Crystal record: Pd2PtNi3 (R-3m)

Pd2PtNi3 was modelled from Co2PtNi3 (R-3m) by replacing Co by Pd.

Method
Structure relaxed by PBEsol in the program VASP. Also run on that structure: MS-PBEl (VASP). Relaxed separately: the machine-learned potential MACE-MPA-0 and r2SCAN (VASP).

Computing times, on virtual CPUs of a shared Intel Xeon server
Method | k-points | One run
PBEsol (VASP) | 8×8×8 | not given
r2SCAN (VASP) | 8×8×8 | not given
MS-PBEl (VASP) | 8×8×8 | not given
MACE-MPA-0 | n/a | under 1 s on 1 CPU
PBEsol+DMFT (w2dynamics) | 8×8×8 | 13 min on 16 CPUs
One run is the wall time to compute the 12-atom cell from scratch, at fixed geometry with those k-points, plus any analysis of its bands, orbitals and charges, which differs between methods. DMFT's k-points and times are for primitive cells, which can have fewer atoms, and one run covers its bands and all the iterations of its loop.

MS-PBEl is a meta-GGA “made simple”, meant for molecules on metals. The density of states is a broadened average over interpolated bands, and can be 20% or more from the value at the Fermi level itself. The spins were started parallel, and another order may lie lower.

Structure
data_Pd2PtNi3
_symmetry_space_group_name_H-M 'R-3m'
_symmetry_Int_Tables_number 166
_cell_length_a 5.259
_cell_length_b 5.259
_cell_length_c 19.15
_cell_angle_alpha 90
_cell_angle_beta 90
_cell_angle_gamma 120
loop_
_atom_site_label
_atom_site_fract_x
_atom_site_fract_y
_atom_site_fract_z
Pd1 0 0 0
Pd2 0 0.5 0
Ni1 0.1712 0.3424 0.1131
Pt1 0 0 0.2167

Properties
Property | PBEsol | MACE-MPA-0 | r2SCAN | MS-PBEl
Formation energy (eV/atom) | 0.022 | 0.013 | −0.011 | n/a
Spin moment per atom (μB) | 0.53 | n/a | 0.59 | 0.59
Volume per atom (Å³) | 12.74 | 13.39 | 13.18 | n/a
Bulk modulus (GPa) | n/a | 187 | n/a | n/a
Density of states within 0.4 eV of E_F (states/eV per atom) | 1.58 | n/a | 0.92 | 0.79

It has no band gap in PBEsol, and the states at the Fermi level are mainly Ni d and Pd d. Dynamical mean-field theory (PBEsol+DMFT in w2dynamics; U = 8.5 eV and J = 0.93 eV on Ni d; U = 5.1 eV and J = 0.7 eV on Pd d) describes the paramagnet at 600 K. Such results depend on U and J. The paramagnet is a Fermi liquid. It has a mass enhancement of 2.1 and no large unscreened d moment.

Stability
At 0 K, MACE-MPA-0 finds no imaginary vibration in a supercell of 48 atoms. In PBEsol it is unstable against its elements.